Relaxed structures: Cd4Zn3Te7

In Cd4Zn3Te7, every Te atom was replaced by S or Se. Each began in the structure of Cd4Zn3Te7, and the atoms and the lattice relaxed within its symmetry.

Cd4Zn3Te7 (Imm2), relaxed in PBE (VASP):
{"group": "Imm2", "cell": {"a": 4.543, "b": 32.012, "c": 6.4}, "sites": [["Cd", "4d", 0, 0.2114, 0.9974], ["Cd", "4d", 0, 0.3629, 0.0007], ["Te", "2a", 0, 0, 0.2674], ["Te", "4d", 0, 0.1358, 0.2334], ["Te", "4d", 0, 0.287, 0.2337], ["Te", "4d", 0, 0.4344, 0.269], ["Zn", "2b", 0, 0.5, 0.0067], ["Zn", "4d", 0, 0.0657, 0.0038]]}

Cd4Zn3Te7 (Imm2), relaxed in TPSS (VASP):
{"group": "Imm2", "cell": {"a": 4.517, "b": 31.864, "c": 6.363}, "sites": [["Cd", "4d", 0, 0.1369, 0.9987], ["Cd", "4d", 0, 0.2887, 0.002], ["Te", "2b", 0, 0.5, 0.7323], ["Te", "4d", 0, 0.0654, 0.7307], ["Te", "4d", 0, 0.213, 0.7671], ["Te", "4d", 0, 0.3645, 0.7671], ["Zn", "2a", 0, 0, 0.9939], ["Zn", "4d", 0, 0.4344, 0.9964]]}

Cd4Zn3S7 (Imm2), relaxed in TPSS (VASP):
{"group": "Imm2", "cell": {"a": 4.013, "b": 28.567, "c": 5.662}, "sites": [["Cd", "4d", 0, 0.2108, 0.0005], ["Cd", "4d", 0, 0.3647, 0.003], ["S", "2a", 0, 0, 0.2707], ["S", "4d", 0, 0.1338, 0.2273], ["S", "4d", 0, 0.2876, 0.2276], ["S", "4d", 0, 0.4362, 0.2735], ["Zn", "2b", 0, 0.5, 0.0069], ["Zn", "4d", 0, 0.0644, 0.0044]]}

Cd4Zn3Se7 (Imm2), relaxed in TPSS (VASP):
{"group": "Imm2", "cell": {"a": 4.208, "b": 29.845, "c": 5.936}, "sites": [["Cd", "4d", 0, 0.1359, 0.9979], ["Cd", "4d", 0, 0.289, 0.0012], ["Se", "2b", 0, 0.5, 0.7302], ["Se", "4d", 0, 0.0645, 0.7279], ["Se", "4d", 0, 0.2127, 0.7705], ["Se", "4d", 0, 0.3655, 0.7704], ["Zn", "2a", 0, 0, 0.9929], ["Zn", "4d", 0, 0.4351, 0.9956]]}
